Relaxed structures: SiGe

Films of SiGe with (110) faces were cut to different thicknesses. Hydrogen caps every broken bond. The in-plane lattice was held at the bulk's, and all atoms relaxed.

The (110) surface of SiGe (F-43m), 3.9 Å film, hydrogen-capped, relaxed in PBE (CP2K):
8
Lattice="5.6129 0 0 0 3.9689 0 0 0 17.5052" pbc="T T F"
H 0.526 0 6.532
H 3.644 1.984 6.572
Ge 1.416 0 7.789
Si 2.781 1.984 7.794
Si 5.587 0 9.711
Ge 4.222 1.984 9.716
H 0.838 0 10.933
H 3.333 1.984 10.973

The (110) surface of SiGe (F-43m), 7.8 Å film, hydrogen-capped, relaxed in PBE (CP2K):
12
Lattice="5.6129 0 0 0 3.9689 0 0 0 21.4205" pbc="T T F"
H 0.522 0 6.513
H 3.647 1.984 6.546
Ge 1.416 0 7.769
Si 2.785 1.984 7.771
Si 5.61 0 9.723
Ge 4.209 1.984 9.723
Ge 1.403 0 11.698
Si 2.803 1.984 11.697
Si 5.592 0 13.65
Ge 4.222 1.984 13.651
H 0.841 0 14.875
H 3.329 1.984 14.908

The (110) surface of SiGe (F-43m), 9.8 Å film, hydrogen-capped, relaxed in PBE (CP2K):
14
Lattice="5.6129 0 0 0 3.9689 0 0 0 23.3782" pbc="T T F"
H 0.523 0 6.498
H 3.648 1.984 6.534
Ge 1.416 0 7.756
Si 2.785 1.984 7.759
Si 5.61 0 9.711
Ge 4.209 1.984 9.712
Ge 1.4 0 11.689
Si 2.805 1.984 11.689
Si 5.61 0 13.667
Ge 4.209 1.984 13.666
Ge 1.416 0 15.622
Si 2.785 1.984 15.62
H 3.648 1.984 16.844
H 0.523 0 16.88
